Computed properties of Ni6In2BiSb (P-6m2)

The starting structure is that of Ni3InSb (P-6m2), with 1/2 of the Sb replaced by Bi in one ordered arrangement.

The geometry is from r2SCAN (VASP, 500 eV cutoff) under symmetry constraints. Values from PBEsol (VASP), the machine-learned potential MACE-MPA-0 and optPBE-vdW (VASP) follow a separate relaxation.

Computing times, on virtual CPUs of a shared Intel Xeon server
Method | k-points | One run
r2SCAN (VASP) | 8×8×3 | not given
r2SCAN (GPAW) | 8×8×3 | 13 min on 8 CPUs
PBEsol (VASP) | 8×8×3 | not given
optPBE-vdW (VASP) | 8×8×3 | not given
revTPSS (VASP) | 8×8×3 | not given
MACE-MPA-0 | n/a | under 1 s on 1 CPU
One run is the wall time to compute the 10-atom cell from scratch, at fixed geometry with those k-points, plus any analysis of its bands, orbitals and charges, which differs between methods.

The properties listed below are for a state with no moment on Ni. optPBE-vdW is a nonlocal van der Waals functional whose exchange was fitted to molecular dimers. The density of states is a broadened average over interpolated bands, and can be 20% or more from the value at the Fermi level itself.

data_Ni6In2BiSb
_symmetry_space_group_name_H-M 'P-6m2'
_symmetry_Int_Tables_number 187
_cell_length_a 4.205
_cell_length_b 4.205
_cell_length_c 10.335
_cell_angle_alpha 90
_cell_angle_beta 90
_cell_angle_gamma 120
loop_
_atom_site_label
_atom_site_fract_x
_atom_site_fract_y
_atom_site_fract_z
Ni1 0 0 0.127
Ni2 0.6667 0.3333 0
Ni3 0 0 0.379
Ni4 0.6667 0.3333 0.5
In1 0.6667 0.3333 0.2512
Sb1 0.3333 0.6667 0.5
Bi1 0.3333 0.6667 0

Property | r2SCAN | PBEsol | MACE-MPA-0 | optPBE-vdW
Formation energy (eV/atom) | −0.015 | −0.059 | −0.030 | 0.001
Volume per atom (Å³) | 15.82 | 15.59 | 16.32 | 16.62
Bulk modulus (GPa) | n/a | n/a | 107 | n/a
Density of states at E_F (states/eV per atom) | 0.58 | 0.60 | n/a | 0.66

It has no band gap in r2SCAN, and the states at the Fermi level are mainly Ni d.

At 0 K, MACE-MPA-0 finds no imaginary vibration in a supercell of 40 atoms.